Crystal record: Sb2Al3As5 (R3m)

This crystal was built from In2Al3As5 (R3m; itself made from AlAs by substitution) by replacing In by Sb.

Method
VASP relaxed the cell in LDA, with PBE PAW potentials (Al, As, Sb), a 450 eV cutoff, Gaussian smearing of 0.1 eV. A copy was also relaxed with the machine-learned potential SevenNet-0.

Computing times, on virtual CPUs of a shared server
Method | k-points | One run
LDA (VASP) | 9×9×9 | 3.8 min on 2 CPUs
rSCAN (VASP) | 9×9×9 | 23 min on 2 CPUs
SevenNet-0 | n/a | under 1 s on 1 CPU
One run is the wall time to compute the 10-atom cell from scratch, at fixed geometry with those k-points, plus any analysis of its bands, orbitals and charges, which differs between methods.

A machine-learned potential finds that this structure, once disturbed, distorts and gains at least 76 meV per atom. The density of states is a broadened average over interpolated bands, and can be 20% or more from the value at the Fermi level itself.

Structure
data_Sb2Al3As5
_symmetry_space_group_name_H-M 'R3m'
_symmetry_Int_Tables_number 160
_cell_length_a 3.974
_cell_length_b 3.974
_cell_length_c 55.924
_cell_angle_alpha 90
_cell_angle_beta 90
_cell_angle_gamma 120
loop_
_atom_site_label
_atom_site_fract_x
_atom_site_fract_y
_atom_site_fract_z
Al1 0 0 0.592
Al2 0 0 0.2003
Al3 0 0 0.8086
As1 0 0 0.6366
As2 0 0 0.2445
As3 0 0 0.8527
As4 0 0 0.461
As5 0 0 0.0496
Sb1 0 0 0.9955
Sb2 0 0 0.4092

Stability
At 0 K, SevenNet-0 finds no imaginary vibration in a supercell of 40 atoms.

Properties
Property | LDA | SevenNet-0
Formation energy (eV/atom) | −0.120 | −0.250
Volume per atom (Å³) | 25.50 | 27.63
Bulk modulus (GPa) | n/a | 40
Density of states at E_F (states/eV per atom) | 0.27 | n/a

It has no band gap in LDA, and the states at the Fermi level are mainly As p and Sb p.